Relaxed structures: Pb2RuTaO6

Biaxial strain was applied to Pb2RuTaO6 in the (110) plane. Positive strain is tensile. Indices refer to the conventional cell of the ordered crystal (P4/mmm). The atoms and the rest of the lattice relaxed, so that the only stress is the imposed one.

Pb2RuTaO6 (P4/mmm), -2% biaxial strain in the (110) plane, spin-polarized, relaxed in r2SCAN (VASP):
{"group": "Cmmm", "cell": {"a": 5.574, "b": 5.798, "c": 7.861}, "sites": [["O", "4e", 0.25, 0.25, 0], ["O", "4f", 0.25, 0.25, 0.5], ["O", "4k", 0, 0, 0.2543], ["Pb", "4l", 0, 0.5, 0.2207], ["Ru", "2a", 0, 0, 0], ["Ta", "2d", 0, 0, 0.5]]}

Pb2RuTaO6 (P4/mmm), -2% biaxial strain in the (110) plane, spin-polarized, relaxed in PBEsol (Quantum ESPRESSO):
{"group": "Cmmm", "cell": {"a": 5.544, "b": 5.774, "c": 7.795}, "sites": [["O", "4e", 0.25, 0.25, 0], ["O", "4f", 0.25, 0.25, 0.5], ["O", "4k", 0, 0, 0.2524], ["Pb", "4l", 0, 0.5, 0.2219], ["Ru", "2a", 0, 0, 0], ["Ta", "2d", 0, 0, 0.5]]}

Pb2RuTaO6 (P4/mmm), -1% biaxial strain in the (110) plane, spin-polarized, relaxed in r2SCAN (VASP):
{"group": "Cmmm", "cell": {"a": 5.631, "b": 5.743, "c": 7.941}, "sites": [["O", "4e", 0.25, 0.25, 0], ["O", "4f", 0.25, 0.25, 0.5], ["O", "4k", 0, 0, 0.2549], ["Pb", "4l", 0, 0.5, 0.2197], ["Ru", "2a", 0, 0, 0], ["Ta", "2d", 0, 0, 0.5]]}

Pb2RuTaO6 (P4/mmm), -1% biaxial strain in the (110) plane, spin-polarized, relaxed in PBEsol (Quantum ESPRESSO):
{"group": "Cmmm", "cell": {"a": 5.601, "b": 5.715, "c": 7.875}, "sites": [["O", "4e", 0.25, 0.25, 0], ["O", "4f", 0.25, 0.25, 0.5], ["O", "4k", 0, 0, 0.2529], ["Pb", "4l", 0, 0.5, 0.2208], ["Ru", "2a", 0, 0, 0], ["Ta", "2d", 0, 0, 0.5]]}

Pb2RuTaO6 (P4/mmm), +1% biaxial strain in the (110) plane, spin-polarized, relaxed in r2SCAN (VASP):
{"group": "Cmmm", "cell": {"a": 5.634, "b": 5.744, "c": 8.102}, "sites": [["O", "4e", 0.25, 0.25, 0], ["O", "4f", 0.25, 0.25, 0.5], ["O", "4k", 0, 0, 0.2561], ["Pb", "4l", 0, 0.5, 0.2178], ["Ru", "2a", 0, 0, 0], ["Ta", "2d", 0, 0, 0.5]]}

Pb2RuTaO6 (P4/mmm), +1% biaxial strain in the (110) plane, spin-polarized, relaxed in PBEsol (Quantum ESPRESSO):
{"group": "Cmmm", "cell": {"a": 5.601, "b": 5.714, "c": 8.034}, "sites": [["O", "4e", 0.25, 0.25, 0], ["O", "4f", 0.25, 0.25, 0.5], ["O", "4k", 0, 0, 0.2539], ["Pb", "4l", 0, 0.5, 0.2187], ["Ru", "2a", 0, 0, 0], ["Ta", "2d", 0, 0, 0.5]]}

Pb2RuTaO6 (P4/mmm), +2% biaxial strain in the (110) plane, spin-polarized, relaxed in r2SCAN (VASP):
{"group": "Cmmm", "cell": {"a": 5.582, "b": 5.801, "c": 8.182}, "sites": [["O", "4e", 0.25, 0.25, 0], ["O", "4f", 0.25, 0.25, 0.5], ["O", "4k", 0, 0, 0.2567], ["Pb", "4l", 0, 0.5, 0.2169], ["Ru", "2a", 0, 0, 0], ["Ta", "2d", 0, 0, 0.5]]}

Pb2RuTaO6 (P4/mmm), +2% biaxial strain in the (110) plane, spin-polarized, relaxed in PBEsol (Quantum ESPRESSO):
{"group": "Cmmm", "cell": {"a": 5.546, "b": 5.77, "c": 8.113}, "sites": [["O", "4e", 0.25, 0.25, 0], ["O", "4f", 0.25, 0.25, 0.5], ["O", "4k", 0, 0, 0.2544], ["Pb", "4l", 0, 0.5, 0.2176], ["Ru", "2a", 0, 0, 0], ["Ta", "2d", 0, 0, 0.5]]}

Pb2RuTaO6 (P4/mmm), +2% biaxial strain in the (110) plane, other dimensions held, spin-polarized, relaxed in r2SCAN (VASP):
{"group": "Cmmm", "cell": {"a": 5.687, "b": 5.801, "c": 8.182}, "sites": [["O", "4e", 0.25, 0.25, 0], ["O", "4f", 0.25, 0.25, 0.5], ["O", "4k", 0, 0, 0.2571], ["Pb", "4l", 0, 0.5, 0.2166], ["Ru", "2a", 0, 0, 0], ["Ta", "2d", 0, 0, 0.5]]}

Pb2RuTaO6 (P4/mmm), +2% biaxial strain in the (110) plane, other dimensions held, spin-polarized, relaxed in PBEsol (Quantum ESPRESSO):
{"group": "Cmmm", "cell": {"a": 5.657, "b": 5.77, "c": 8.113}, "sites": [["O", "4e", 0.25, 0.25, 0], ["O", "4f", 0.25, 0.25, 0.5], ["O", "4k", 0, 0, 0.2547], ["Pb", "4l", 0, 0.5, 0.2173], ["Ru", "2a", 0, 0, 0], ["Ta", "2d", 0, 0, 0.5]]}
